Relaxed structures: CuHg2BS4

In CuHg2BS4, one Hg atom in 8 (site 1 of 2) was replaced by Al, Zn or Ag. All runs used one cell of 32 atoms, in which the atoms and the lattice relaxed.

CuHg2BS4 (I-4), relaxed in r2SCAN+D3(BJ)-ATM:
{"group": "I-4", "cell": {"a": 5.479, "c": 10.128}, "sites": [["B", "2d", 0, 0.5, 0.75], ["Cu", "2a", 0, 0, 0], ["Hg", "2b", 0, 0, 0.5], ["Hg", "2c", 0, 0.5, 0.25], ["S", "8g", 0.1786, 0.7209, 0.864]]}

CuHg2BS4 (I-4), relaxed in HISS+SOC:
{"group": "I-4", "cell": {"a": 5.403, "c": 10.378}, "sites": [["B", "2d", 0, 0.5, 0.75], ["Cu", "2a", 0, 0, 0], ["Hg", "2b", 0, 0, 0.5], ["Hg", "2c", 0, 0.5, 0.25], ["S", "8g", 0.1856, 0.7174, 0.8618]]}

Al substituting for Hg (site 1 of 2) in CuHg2BS4 (I-4), 1 in 8, relaxed in r2SCAN:
{"group": "I-4", "cell": {"a": 7.857, "c": 19.712}, "sites": [["Al", "2a", 0, 0, 0], ["B", "8g", 0.2389, 0.7508, 0.8781], ["Cu", "4e", 0, 0, 0.2556], ["Cu", "4f", 0, 0.5, 0.0013], ["Hg", "2b", 0, 0, 0.5], ["Hg", "2c", 0, 0.5, 0.25], ["Hg", "2d", 0, 0.5, 0.75], ["Hg", "8g", 0.2449, 0.7519, 0.6281], ["S", "8g", 0.0499, 0.7735, 0.8164], ["S", "8g", 0.0506, 0.2477, 0.0605], ["S", "8g", 0.0524, 0.2734, 0.5661], ["S", "8g", 0.0595, 0.7637, 0.3215]]}

Al substituting for Hg (site 1 of 2) in CuHg2BS4 (I-4), 1 in 8, relaxed in PBEsol:
{"group": "I-4", "cell": {"a": 7.772, "c": 19.638}, "sites": [["Al", "2a", 0, 0, 0], ["B", "8g", 0.2402, 0.7508, 0.8775], ["Cu", "4e", 0, 0, 0.2552], ["Cu", "4f", 0, 0.5, 0.0013], ["Hg", "2b", 0, 0, 0.5], ["Hg", "2c", 0, 0.5, 0.25], ["Hg", "2d", 0, 0.5, 0.75], ["Hg", "8g", 0.2463, 0.7512, 0.6271], ["S", "8g", 0.0494, 0.774, 0.8162], ["S", "8g", 0.0502, 0.2507, 0.0609], ["S", "8g", 0.0513, 0.2731, 0.5662], ["S", "8g", 0.0573, 0.7647, 0.321]]}

Al substituting for Hg (site 1 of 2) in CuHg2BS4 (I-4), 1 in 8, relaxed in r2SCAN+D3(BJ)-ATM:
{"group": "I-4", "cell": {"a": 7.832, "c": 19.603}, "sites": [["Al", "2a", 0, 0, 0], ["B", "8g", 0.239, 0.7508, 0.878], ["Cu", "4e", 0, 0, 0.2557], ["Cu", "4f", 0, 0.5, 0.0017], ["Hg", "2b", 0, 0, 0.5], ["Hg", "2c", 0, 0.5, 0.25], ["Hg", "2d", 0, 0.5, 0.75], ["Hg", "8g", 0.2454, 0.7519, 0.628], ["S", "8g", 0.0497, 0.7738, 0.8163], ["S", "8g", 0.0504, 0.2479, 0.0605], ["S", "8g", 0.052, 0.2736, 0.5661], ["S", "8g", 0.0591, 0.7638, 0.3214]]}

Zn substituting for Hg (site 1 of 2) in CuHg2BS4 (I-4), 1 in 8, relaxed in r2SCAN:
{"group": "I-4", "cell": {"a": 7.732, "c": 20.204}, "sites": [["B", "8g", 0.2448, 0.752, 0.8769], ["Cu", "4e", 0, 0, 0.2534], ["Cu", "4f", 0, 0.5, 0.0024], ["Hg", "2b", 0, 0, 0.5], ["Hg", "2c", 0, 0.5, 0.25], ["Hg", "2d", 0, 0.5, 0.75], ["Hg", "8g", 0.2462, 0.7508, 0.123], ["S", "8g", 0.0488, 0.773, 0.8175], ["S", "8g", 0.0493, 0.2731, 0.5676], ["S", "8g", 0.0506, 0.254, 0.0626], ["S", "8g", 0.0515, 0.7668, 0.321], ["Zn", "2a", 0, 0, 0]]}

Zn substituting for Hg (site 1 of 2) in CuHg2BS4 (I-4), 1 in 8, relaxed in PBEsol:
{"group": "I-4", "cell": {"a": 7.658, "c": 20.088}, "sites": [["B", "8g", 0.245, 0.7521, 0.8767], ["Cu", "4e", 0, 0, 0.2532], ["Cu", "4f", 0, 0.5, 0.0023], ["Hg", "2b", 0, 0, 0.5], ["Hg", "2c", 0, 0.5, 0.25], ["Hg", "2d", 0, 0.5, 0.75], ["Hg", "8g", 0.2462, 0.7505, 0.1229], ["S", "8g", 0.0479, 0.7733, 0.8173], ["S", "8g", 0.0486, 0.2734, 0.5674], ["S", "8g", 0.0501, 0.2549, 0.0625], ["S", "8g", 0.0507, 0.7674, 0.3207], ["Zn", "2a", 0, 0, 0]]}

Zn substituting for Hg (site 1 of 2) in CuHg2BS4 (I-4), 1 in 8, relaxed in r2SCAN+D3(BJ)-ATM:
{"group": "I-4", "cell": {"a": 7.707, "c": 20.101}, "sites": [["B", "8g", 0.2447, 0.752, 0.8769], ["Cu", "4e", 0, 0, 0.2535], ["Cu", "4f", 0, 0.5, 0.0025], ["Hg", "2b", 0, 0, 0.5], ["Hg", "2c", 0, 0.5, 0.25], ["Hg", "2d", 0, 0.5, 0.75], ["Hg", "8g", 0.246, 0.7508, 0.123], ["S", "8g", 0.0486, 0.7731, 0.8174], ["S", "8g", 0.049, 0.2733, 0.5675], ["S", "8g", 0.0506, 0.2541, 0.0625], ["S", "8g", 0.0513, 0.7669, 0.321], ["Zn", "2a", 0, 0, 0]]}

Zn substituting for Hg (site 1 of 2) in CuHg2BS4 (I-4), 1 in 8, relaxed in HISS+SOC:
{"group": "I-4", "cell": {"a": 7.613, "c": 20.568}, "sites": [["B", "8g", 0.2457, 0.7518, 0.8767], ["Cu", "4e", 0, 0, 0.2529], ["Cu", "4f", 0, 0.5, 0.0022], ["Hg", "2b", 0, 0, 0.5], ["Hg", "2c", 0, 0.5, 0.25], ["Hg", "2d", 0, 0.5, 0.75], ["Hg", "8g", 0.2463, 0.7511, 0.1229], ["S", "8g", 0.0473, 0.7678, 0.8188], ["S", "8g", 0.0478, 0.268, 0.5684], ["S", "8g", 0.049, 0.2516, 0.0643], ["S", "8g", 0.0492, 0.7622, 0.3216], ["Zn", "2a", 0, 0, 0]]}

Ag substituting for Hg (site 1 of 2) in CuHg2BS4 (I-4), 1 in 8, relaxed in r2SCAN:
{"group": "I-4", "cell": {"a": 7.728, "c": 20.471}, "sites": [["Ag", "2a", 0, 0, 0], ["B", "8g", 0.247, 0.7503, 0.3748], ["Cu", "4e", 0, 0, 0.2502], ["Cu", "4f", 0, 0.5, 0.002], ["Hg", "2b", 0, 0, 0.5], ["Hg", "2c", 0, 0.5, 0.25], ["Hg", "2d", 0, 0.5, 0.75], ["Hg", "8g", 0.2408, 0.7544, 0.1217], ["S", "8g", 0.0459, 0.7715, 0.3186], ["S", "8g", 0.0472, 0.2709, 0.5687], ["S", "8g", 0.0523, 0.7709, 0.818], ["S", "8g", 0.0551, 0.2674, 0.0668]]}

Ag substituting for Hg (site 1 of 2) in CuHg2BS4 (I-4), 1 in 8, relaxed in PBEsol:
{"group": "I-4", "cell": {"a": 7.648, "c": 20.344}, "sites": [["Ag", "2a", 0, 0, 0], ["B", "8g", 0.2478, 0.7499, 0.375], ["Cu", "4e", 0, 0, 0.2502], ["Cu", "4f", 0, 0.5, 0.0018], ["Hg", "2b", 0, 0, 0.5], ["Hg", "2c", 0, 0.5, 0.25], ["Hg", "2d", 0, 0.5, 0.75], ["Hg", "8g", 0.2414, 0.7534, 0.1219], ["S", "8g", 0.0457, 0.7717, 0.3185], ["S", "8g", 0.0467, 0.2716, 0.5683], ["S", "8g", 0.0509, 0.7713, 0.8179], ["S", "8g", 0.0539, 0.2663, 0.0661]]}

Ag substituting for Hg (site 1 of 2) in CuHg2BS4 (I-4), 1 in 8, relaxed in r2SCAN+D3(BJ)-ATM:
{"group": "I-4", "cell": {"a": 7.702, "c": 20.37}, "sites": [["Ag", "2a", 0, 0, 0], ["B", "8g", 0.247, 0.7504, 0.3748], ["Cu", "4e", 0, 0, 0.2502], ["Cu", "4f", 0, 0.5, 0.0018], ["Hg", "2b", 0, 0, 0.5], ["Hg", "2c", 0, 0.5, 0.25], ["Hg", "2d", 0, 0.5, 0.75], ["Hg", "8g", 0.2405, 0.7544, 0.1216], ["S", "8g", 0.0456, 0.7716, 0.3186], ["S", "8g", 0.0468, 0.271, 0.5687], ["S", "8g", 0.0522, 0.771, 0.818], ["S", "8g", 0.0551, 0.2674, 0.0666]]}
